Computed properties of Zr2Pd4HgAu (Cmmm)

Zr2Pd4HgAu was derived from ZrPd2Au (I4/mmm) by replacing 50% of the Au by Hg in an ordered pattern.

r2SCAN: meta-GGA DFT (our DFT code), gave the structure
HSE06: hybrid DFT (our DFT code), relaxed for itself
PBEsol: plane-wave DFT (our DFT code), relaxed for itself
RPA@r2SCAN: random-phase approximation (VASP), at the r2SCAN geometry

Computing times, on virtual CPUs of a shared AMD EPYC server
Method | k-points | One run
r2SCAN (our DFT code) | 8×8×6 | 86 s on 1 CPU
r2SCAN (VASP) | 8×8×6 | not given
PBEsol (our DFT code) | 8×8×6 | 55 s on 1 CPU
r2SCAN+D3(BJ) (our DFT code) | 8×8×6 | 53 s on 1 CPU
HSE06 (our DFT code) | 7×7×5 | 79 s on 6 CPUs
RPA@r2SCAN (VASP) | n/a | not given
One run is the wall time to compute the 8-atom cell from scratch, at fixed geometry with those k-points, plus any analysis of its bands, orbitals and charges, which differs between methods. The RPA's time for a cell covers about twenty starts of its program, on the primitive cell and several k-meshes, which count as one run.

The RPA's numerical error is about 5 meV per atom in a crystal with a clear gap and 15 in one without, or at times three times that, so it doesn't resolve smaller differences. HSE06 tends to make a metal's bands too wide and its moments too large, so a GGA is often nearer to measurement. The density of states is a broadened average over interpolated bands, and can be 20% or more from the value at the Fermi level itself.

Orthorhombic, Cmmm (No. 65), with a = 5.814 Å, b = 8.071 Å, c = 5.816 Å
Zr 2a (0, 0, 0), 2c (0, 1/2, 1/2)
Pd 8m (1/4, 1/4, 0.252)
Hg 2b (0, 1/2, 0)
Au 2d (0, 0, 1/2)

Property | r2SCAN | HSE06 | PBEsol | RPA@r2SCAN
Formation energy (eV/atom) | −0.667 | −0.780 | −0.685 | −0.684
Volume per atom (Å³) | 17.06 | 16.99 | 16.65 | n/a
Bulk modulus (GPa) | n/a | 167 | 178 | n/a
Density of states within 0.4 eV of E_F (states/eV per atom) | 0.42 | 0.28 | 0.45 | n/a
Shear modulus (GPa) | n/a | 67 | 71 | n/a
Debye temperature from elasticity (K) | n/a | 304 | 311 | n/a

It has no band gap in r2SCAN. It has none in HSE06 either. GAM in the program VASP disagrees on the formation energy, giving −0.452 eV/atom.

At 0 K, r2SCAN finds no imaginary vibration at the zone centre. In RPA@r2SCAN (VASP), at the r2SCAN geometry, this crystal's energy of mixing from ZrPd2Au and ZrPd2Hg in the I4/mmm structure is −9.2 meV/atom.